Relaxed structures: Mg2B

In Mg2B, one B atom in 18 was replaced by C, Al or Ga. All runs used one cell of 54 atoms, in which the atoms and the lattice relaxed.

C substituting for B in Mg2B (P-3m1), 1 in 18, relaxed in r2SCAN:
{"group": "R3m", "cell": {"a": 9.368, "c": 33.393}, "sites": [["B", "3a", 0, 0, 0.4439], ["B", "3a", 0, 0, 0.7774], ["B", "9b", 0.1071, 0.2142, 0.1117], ["B", "9b", 0.1105, 0.2211, 0.4449], ["B", "9b", 0.1108, 0.5554, 0.445], ["B", "18c", 0.0039, 0.3354, 0.7773], ["C", "3a", 0, 0, 0.1106], ["Mg", "3a", 0, 0, 0.3166], ["Mg", "3a", 0, 0, 0.65], ["Mg", "3a", 0, 0, 0.9831], ["Mg", "9b", 0.1107, 0.5554, 0.9057], ["Mg", "9b", 0.1109, 0.2219, 0.9058], ["Mg", "9b", 0.111, 0.222, 0.5722], ["Mg", "9b", 0.2215, 0.4431, 0.0615], ["Mg", "9b", 0.2216, 0.4432, 0.1607], ["Mg", "9b", 0.2217, 0.4434, 0.8284], ["Mg", "9b", 0.2219, 0.4438, 0.7272], ["Mg", "9b", 0.2222, 0.4443, 0.395], ["Mg", "9b", 0.2222, 0.4444, 0.4939], ["Mg", "18c", 0.0002, 0.3334, 0.3165]]}

C substituting for B in Mg2B (P-3m1), 1 in 18, relaxed in PBEsol:
{"group": "R3m", "cell": {"a": 9.349, "c": 33.384}, "sites": [["B", "3a", 0, 0, 0.5559], ["B", "3a", 0, 0, 0.8893], ["B", "9b", 0.2132, 0.1066, 0.2218], ["B", "9b", 0.2212, 0.1106, 0.8885], ["B", "9b", 0.2221, 0.4443, 0.2218], ["B", "18c", 0.0018, 0.3311, 0.2226], ["C", "3a", 0, 0, 0.2225], ["Mg", "3a", 0, 0, 0.0165], ["Mg", "3a", 0, 0, 0.3501], ["Mg", "3a", 0, 0, 0.6833], ["Mg", "9b", 0.1096, 0.5548, 0.605], ["Mg", "9b", 0.1098, 0.5549, 0.8382], ["Mg", "9b", 0.1098, 0.5549, 0.5062], ["Mg", "9b", 0.1101, 0.555, 0.9395], ["Mg", "9b", 0.111, 0.5555, 0.2715], ["Mg", "9b", 0.111, 0.5555, 0.1729], ["Mg", "9b", 0.2218, 0.1109, 0.4276], ["Mg", "9b", 0.2219, 0.111, 0.7613], ["Mg", "9b", 0.222, 0.444, 0.7611], ["Mg", "18c", 0, 0.3336, 0.3501]]}

C substituting for B in Mg2B (P-3m1), 1 in 18, relaxed in HSE06:
{"group": "R3m", "cell": {"a": 9.365, "c": 33.527}, "sites": [["B", "3a", 0, 0, 0.556], ["B", "3a", 0, 0, 0.8894], ["B", "9b", 0.2131, 0.1066, 0.2217], ["B", "9b", 0.2211, 0.1105, 0.8884], ["B", "9b", 0.2221, 0.4442, 0.2217], ["B", "18c", 0.0018, 0.331, 0.2228], ["C", "3a", 0, 0, 0.2227], ["Mg", "3a", 0, 0, 0.0166], ["Mg", "3a", 0, 0, 0.3501], ["Mg", "3a", 0, 0, 0.6832], ["Mg", "9b", 0.1096, 0.5548, 0.605], ["Mg", "9b", 0.1098, 0.5549, 0.5062], ["Mg", "9b", 0.1099, 0.555, 0.8382], ["Mg", "9b", 0.1102, 0.5551, 0.9394], ["Mg", "9b", 0.1109, 0.5555, 0.2715], ["Mg", "9b", 0.111, 0.5555, 0.1729], ["Mg", "9b", 0.2219, 0.1109, 0.4276], ["Mg", "9b", 0.2219, 0.1109, 0.7613], ["Mg", "9b", 0.222, 0.444, 0.7611], ["Mg", "18c", 0, 0.3336, 0.3501]]}

Al substituting for B in Mg2B (P-3m1), 1 in 18, relaxed in r2SCAN:
{"group": "R3m", "cell": {"a": 9.579, "c": 33.237}, "sites": [["Al", "3a", 0, 0, 0.8908], ["B", "3a", 0, 0, 0.2227], ["B", "3a", 0, 0, 0.5561], ["B", "9b", 0.2106, 0.4213, 0.5546], ["B", "9b", 0.221, 0.1105, 0.2216], ["B", "9b", 0.2218, 0.4435, 0.2217], ["B", "18c", 0.0058, 0.3365, 0.2226], ["Mg", "3a", 0, 0, 0.0151], ["Mg", "3a", 0, 0, 0.3498], ["Mg", "3a", 0, 0, 0.6841], ["Mg", "9b", 0.0928, 0.5464, 0.6077], ["Mg", "9b", 0.0986, 0.5493, 0.5042], ["Mg", "9b", 0.1086, 0.2172, 0.5054], ["Mg", "9b", 0.1096, 0.2192, 0.6055], ["Mg", "9b", 0.1109, 0.5555, 0.9382], ["Mg", "9b", 0.1111, 0.2221, 0.1727], ["Mg", "9b", 0.2206, 0.1103, 0.0935], ["Mg", "9b", 0.2221, 0.4442, 0.0942], ["Mg", "9b", 0.2222, 0.1111, 0.7609], ["Mg", "18c", 0.0018, 0.3343, 0.3508]]}

Al substituting for B in Mg2B (P-3m1), 1 in 18, relaxed in PBEsol:
{"group": "R3m", "cell": {"a": 9.561, "c": 33.18}, "sites": [["Al", "3a", 0, 0, 0.8906], ["B", "3a", 0, 0, 0.2226], ["B", "3a", 0, 0, 0.556], ["B", "9b", 0.2103, 0.4205, 0.5547], ["B", "9b", 0.2211, 0.1106, 0.2217], ["B", "9b", 0.2219, 0.4438, 0.2218], ["B", "18c", 0.0055, 0.336, 0.2225], ["Mg", "3a", 0, 0, 0.015], ["Mg", "3a", 0, 0, 0.3498], ["Mg", "3a", 0, 0, 0.6841], ["Mg", "9b", 0.0926, 0.5463, 0.6078], ["Mg", "9b", 0.098, 0.549, 0.5041], ["Mg", "9b", 0.1086, 0.2172, 0.5053], ["Mg", "9b", 0.1095, 0.2189, 0.6056], ["Mg", "9b", 0.1109, 0.5554, 0.9382], ["Mg", "9b", 0.111, 0.2221, 0.1727], ["Mg", "9b", 0.2204, 0.1102, 0.0935], ["Mg", "9b", 0.222, 0.4441, 0.0943], ["Mg", "9b", 0.2221, 0.1111, 0.761], ["Mg", "18c", 0.0018, 0.3343, 0.3507]]}

Al substituting for B in Mg2B (P-3m1), 1 in 18, relaxed in HSE06:
{"group": "R3m", "cell": {"a": 9.595, "c": 33.25}, "sites": [["Al", "3a", 0, 0, 0.2241], ["B", "3a", 0, 0, 0.556], ["B", "3a", 0, 0, 0.8895], ["B", "9b", 0.2107, 0.4213, 0.8879], ["B", "9b", 0.221, 0.1105, 0.5549], ["B", "9b", 0.2216, 0.4432, 0.555], ["B", "18c", 0.0062, 0.3367, 0.5559], ["Mg", "3a", 0, 0, 0.0174], ["Mg", "3a", 0, 0, 0.3483], ["Mg", "3a", 0, 0, 0.6832], ["Mg", "9b", 0.0926, 0.5463, 0.9409], ["Mg", "9b", 0.0981, 0.549, 0.8378], ["Mg", "9b", 0.1086, 0.2172, 0.839], ["Mg", "9b", 0.1096, 0.2193, 0.9387], ["Mg", "9b", 0.1108, 0.5554, 0.2714], ["Mg", "9b", 0.1111, 0.2222, 0.5062], ["Mg", "9b", 0.2207, 0.1103, 0.4269], ["Mg", "9b", 0.222, 0.4441, 0.4276], ["Mg", "9b", 0.2221, 0.1111, 0.0943], ["Mg", "18c", 0.0018, 0.3344, 0.684]]}

Ga substituting for B in Mg2B (P-3m1), 1 in 18, relaxed in r2SCAN:
{"group": "R3m", "cell": {"a": 9.567, "c": 33.211}, "sites": [["B", "3a", 0, 0, 0.444], ["B", "3a", 0, 0, 0.7773], ["B", "9b", 0.0883, 0.5442, 0.7786], ["B", "9b", 0.1105, 0.5552, 0.1117], ["B", "9b", 0.1108, 0.2215, 0.7784], ["B", "18c", 0.0022, 0.3298, 0.444], ["Ga", "3a", 0, 0, 0.1092], ["Mg", "3a", 0, 0, 0.3159], ["Mg", "3a", 0, 0, 0.6502], ["Mg", "3a", 0, 0, 0.9843], ["Mg", "9b", 0.1105, 0.221, 0.9062], ["Mg", "9b", 0.1108, 0.5554, 0.2392], ["Mg", "9b", 0.1111, 0.2221, 0.239], ["Mg", "9b", 0.2146, 0.4292, 0.7262], ["Mg", "9b", 0.217, 0.434, 0.8287], ["Mg", "9b", 0.2175, 0.1088, 0.4947], ["Mg", "9b", 0.2185, 0.1093, 0.3943], ["Mg", "9b", 0.2221, 0.111, 0.8273], ["Mg", "9b", 0.2222, 0.4444, 0.3951], ["Mg", "18c", 0.0006, 0.3326, 0.3161]]}

Ga substituting for B in Mg2B (P-3m1), 1 in 18, relaxed in PBEsol:
{"group": "R3m", "cell": {"a": 9.549, "c": 33.149}, "sites": [["B", "3a", 0, 0, 0.2226], ["B", "3a", 0, 0, 0.5559], ["B", "9b", 0.2106, 0.4212, 0.5549], ["B", "9b", 0.2216, 0.1108, 0.2217], ["B", "9b", 0.222, 0.444, 0.2217], ["B", "18c", 0.0054, 0.3363, 0.2225], ["Ga", "3a", 0, 0, 0.8906], ["Mg", "3a", 0, 0, 0.0156], ["Mg", "3a", 0, 0, 0.3498], ["Mg", "3a", 0, 0, 0.6841], ["Mg", "9b", 0.0958, 0.5479, 0.6072], ["Mg", "9b", 0.1001, 0.55, 0.5045], ["Mg", "9b", 0.1088, 0.2175, 0.5052], ["Mg", "9b", 0.1092, 0.2184, 0.6057], ["Mg", "9b", 0.111, 0.5555, 0.9383], ["Mg", "9b", 0.111, 0.2221, 0.1727], ["Mg", "9b", 0.2209, 0.1104, 0.0937], ["Mg", "9b", 0.222, 0.444, 0.0942], ["Mg", "9b", 0.2221, 0.1111, 0.7611], ["Mg", "18c", 0.0014, 0.3341, 0.3506]]}

Ga substituting for B in Mg2B (P-3m1), 1 in 18, relaxed in HSE06:
{"group": "R3m", "cell": {"a": 9.582, "c": 33.237}, "sites": [["B", "3a", 0, 0, 0.556], ["B", "3a", 0, 0, 0.8894], ["B", "9b", 0.2106, 0.4212, 0.8881], ["B", "9b", 0.2215, 0.1108, 0.5549], ["B", "9b", 0.2218, 0.4436, 0.5549], ["B", "18c", 0.006, 0.337, 0.5559], ["Ga", "3a", 0, 0, 0.2241], ["Mg", "3a", 0, 0, 0.0175], ["Mg", "3a", 0, 0, 0.3489], ["Mg", "3a", 0, 0, 0.6831], ["Mg", "9b", 0.0952, 0.5476, 0.9404], ["Mg", "9b", 0.1, 0.55, 0.8381], ["Mg", "9b", 0.1087, 0.2174, 0.8387], ["Mg", "9b", 0.1093, 0.2185, 0.9388], ["Mg", "9b", 0.1109, 0.5555, 0.2714], ["Mg", "9b", 0.1111, 0.2221, 0.5062], ["Mg", "9b", 0.221, 0.1105, 0.4271], ["Mg", "9b", 0.222, 0.444, 0.4275], ["Mg", "9b", 0.2221, 0.1111, 0.0944], ["Mg", "18c", 0.0014, 0.3342, 0.6839]]}
